Relaxed structures: Ir3Si

Films of Ir3Si with (101) faces were cut to different thicknesses. Each has the bulk's composition, and bare surfaces. The in-plane lattice was held at the bulk's, and all atoms relaxed.

The (101) surface of Ir3Si (I4/mcm), 4.4 Å film, relaxed in r2SCAN:
8
Lattice="5.2443 0 0 -2.6221 4.7736 0 0 0 15.7501" pbc="T T F"
Si 0.193 0.267 6.691
Ir 1.697 2.948 6.685
Ir 2.594 0.192 6.847
Ir -0.911 2.419 7.003
Ir 0.911 1.397 8.747
Ir 2.65 3.624 8.903
Ir 3.547 0.868 9.065
Si -0.193 3.55 9.059

The (101) surface of Ir3Si (I4/mcm), 4.4 Å film, relaxed in PBEsol:
8
Lattice="5.2214 0 0 -2.6107 4.7653 0 0 0 15.7501" pbc="T T F"
Si 0.183 0.258 6.684
Ir 1.673 2.925 6.687
Ir 2.588 0.19 6.852
Ir -0.916 2.419 7.009
Ir 0.916 1.391 8.741
Ir 2.633 3.62 8.899
Ir 3.549 0.884 9.063
Si -0.183 3.551 9.066

The (101) surface of Ir3Si (I4/mcm), 6.6 Å film, relaxed in r2SCAN:
12
Lattice="5.2443 0 0 -2.6221 4.7736 0 0 0 17.9341" pbc="T T F"
Si 0.147 0.24 6.708
Ir 1.659 2.93 6.654
Ir 2.556 0.194 6.865
Ir -0.997 2.387 7.018
Ir 0.946 1.403 8.706
Si -0.109 3.579 8.967
Ir 2.655 3.579 8.967
Ir 3.568 0.981 9.228
Ir -0.997 4.77 10.917
Ir -0.066 2.19 11.069
Si 2.769 2.144 11.226
Ir 1.659 4.228 11.28

The (101) surface of Ir3Si (I4/mcm), 6.6 Å film, relaxed in PBEsol:
12
Lattice="5.2214 0 0 -2.6107 4.7653 0 0 0 17.9341" pbc="T T F"
Si 0.138 0.235 6.708
Ir 1.642 2.906 6.653
Ir 2.556 0.197 6.866
Ir -0.994 2.394 7.031
Ir 0.952 1.389 8.709
Si -0.093 3.572 8.967
Ir 2.624 3.572 8.967
Ir 3.563 0.99 9.225
Ir -0.994 4.751 10.903
Ir -0.054 2.182 11.068
Si 2.749 2.144 11.226
Ir 1.642 4.239 11.281

The (101) surface of Ir3Si (I4/mcm), 8.7 Å film, relaxed in r2SCAN:
16
Lattice="5.2443 0 0 -2.6221 4.7736 0 0 0 20.1181" pbc="T T F"
Ir 1.669 2.898 6.628
Si 0.17 0.223 6.727
Ir 2.576 0.169 6.862
Ir -1 2.351 7.001
Ir 0.961 1.459 8.713
Si -0.073 3.603 8.908
Ir 2.665 3.635 8.947
Ir 3.59 1.019 9.254
Ir -0.968 4.705 10.864
Ir -0.043 2.09 11.171
Si 2.695 2.122 11.21
Ir 1.662 4.266 11.405
Ir -1.623 3.374 13.117
Ir 2.668 0.782 13.256
Si -0.17 0.728 13.391
Ir 0.953 2.827 13.49

The (101) surface of Ir3Si (I4/mcm), 8.7 Å film, relaxed in PBEsol:
16
Lattice="5.2214 0 0 -2.6107 4.7653 0 0 0 20.1181" pbc="T T F"
Ir 1.656 2.881 6.638
Si 0.165 0.222 6.722
Ir 2.58 0.173 6.87
Ir -0.995 2.361 7.018
Ir 0.965 1.432 8.716
Si -0.048 3.587 8.925
Ir 2.644 3.623 8.953
Ir 3.584 1.025 9.255
Ir -0.973 4.689 10.863
Ir -0.033 2.091 11.165
Si 2.659 2.127 11.194
Ir 1.646 4.282 11.402
Ir -1.615 3.354 13.1
Ir 2.641 0.776 13.248
Si -0.165 0.727 13.396
Ir 0.954 2.833 13.48

The (101) surface of Ir3Si (I4/mcm), 10.9 Å film, relaxed in r2SCAN:
20
Lattice="5.2443 0 0 -2.6221 4.7736 0 0 0 22.3022" pbc="T T F"
Ir 1.666 2.925 6.628
Si 0.162 0.25 6.713
Ir 2.571 0.206 6.845
Ir -1.004 2.389 7.015
Ir 0.952 1.449 8.702
Si -0.061 3.616 8.902
Ir 2.622 3.64 8.964
Ir 3.584 1.037 9.239
Ir -0.957 4.728 10.849
Ir -0.027 2.146 11.151
Si 2.615 2.146 11.151
Ir 1.665 4.337 11.453
Ir -1.66 3.254 13.063
Ir 2.622 0.652 13.338
Si -0.061 0.675 13.4
Ir 0.952 2.843 13.6
Ir -1.004 1.903 15.288
Ir 2.571 4.086 15.457
Si 0.162 4.042 15.589
Ir 1.666 1.367 15.674

The (101) surface of Ir3Si (I4/mcm), 10.9 Å film, relaxed in PBEsol:
20
Lattice="5.2214 0 0 -2.6107 4.7653 0 0 0 22.3022" pbc="T T F"
Ir 1.649 2.898 6.64
Si 0.153 0.239 6.719
Ir 2.57 0.203 6.855
Ir -1.002 2.39 7.034
Ir 0.955 1.424 8.711
Si -0.046 3.599 8.92
Ir 2.605 3.624 8.971
Ir 3.574 1.035 9.244
Ir -0.963 4.71 10.855
Ir -0.022 2.142 11.151
Si 2.594 2.142 11.151
Ir 1.648 4.339 11.448
Ir -1.647 3.249 13.058
Ir 2.605 0.66 13.331
Si -0.046 0.685 13.383
Ir 0.955 2.86 13.591
Ir -1.002 1.894 15.268
Ir 2.571 4.081 15.447
Si 0.153 4.045 15.583
Ir 1.649 1.387 15.663
